Relaxed structures: Sb2S3

In a sheet of Sb2S3, a fraction x of the S atoms was replaced by Se. Every composition used one cell of 20 atoms with 12 of these sites, and the atoms and the in-plane lattice relaxed.

A sheet of Sb2SeS2, relaxed in PBE (VASP):
20
Lattice="10.9733 0.0029 0 0.002 7.834 0 0 0 18.2314" pbc="T T F"
S 3.509 0.989 6.538
S 3.468 4.887 6.567
Se 0.333 2.941 7.255
S 0.498 6.858 7.423
Sb 5.012 6.861 7.407
Sb 5.114 2.924 7.479
Sb 1.73 0.966 8.508
Sb 1.73 4.913 8.495
S 6.912 0.991 8.634
S 6.94 4.886 8.657
Sb 9.231 2.966 9.604
Sb 9.184 6.83 9.624
S 4.062 2.935 9.685
Se 3.878 6.86 9.743
S 10.505 4.914 10.656
Se 10.619 0.964 10.809
Sb 5.903 0.995 10.863
Sb 5.921 4.892 10.879
S 7.565 6.857 11.635
Se 7.638 2.939 11.852

A sheet of Sb4Se3S3, relaxed in PBE (VASP) (doubtful):
20
Lattice="10.9866 0.0134 0 0.0096 7.8837 0 0 0 18.2804" pbc="T T F"
Se 3.38 0.998 6.368
S 3.439 4.912 6.592
Se 0.295 2.977 7.358
Sb 4.992 6.885 7.373
Sb 5.106 2.926 7.455
S 0.465 6.889 7.532
Sb 1.704 0.97 8.586
S 6.921 1.005 8.612
Sb 1.742 4.943 8.564
Se 7.106 4.926 8.554
S 4.071 2.95 9.668
Sb 9.287 2.985 9.695
Se 3.895 6.913 9.726
Sb 9.259 6.896 9.717
S 10.536 4.95 10.748
Sb 5.885 1.029 10.825
Se 10.697 0.978 10.922
Sb 6.009 4.954 10.907
S 7.562 6.927 11.689
Se 7.612 2.958 11.913

A sheet of Sb4Se5S, relaxed in PBE (VASP):
20
Lattice="10.606 -0.0022 0 -0.0013 8.0208 0 0 0 18.3783" pbc="T T F"
Se 3.389 1.005 6.332
Se 3.33 5.015 6.313
Se 0.166 3.003 7.38
Sb 4.961 3.033 7.432
Se 0.203 7.022 7.412
Sb 4.921 7.001 7.393
Sb 1.633 1.022 8.539
Sb 1.642 4.994 8.542
Se 6.903 1.004 8.683
S 6.82 5.002 8.801
S 3.785 3.016 9.577
Se 3.702 7.014 9.695
Sb 8.962 3.025 9.836
Sb 8.972 6.996 9.839
Sb 5.643 4.985 10.946
Sb 5.684 1.018 10.985
Se 10.401 0.997 10.967
Se 10.439 5.015 10.998
Se 7.216 7.013 12.047
Se 7.275 3.004 12.065
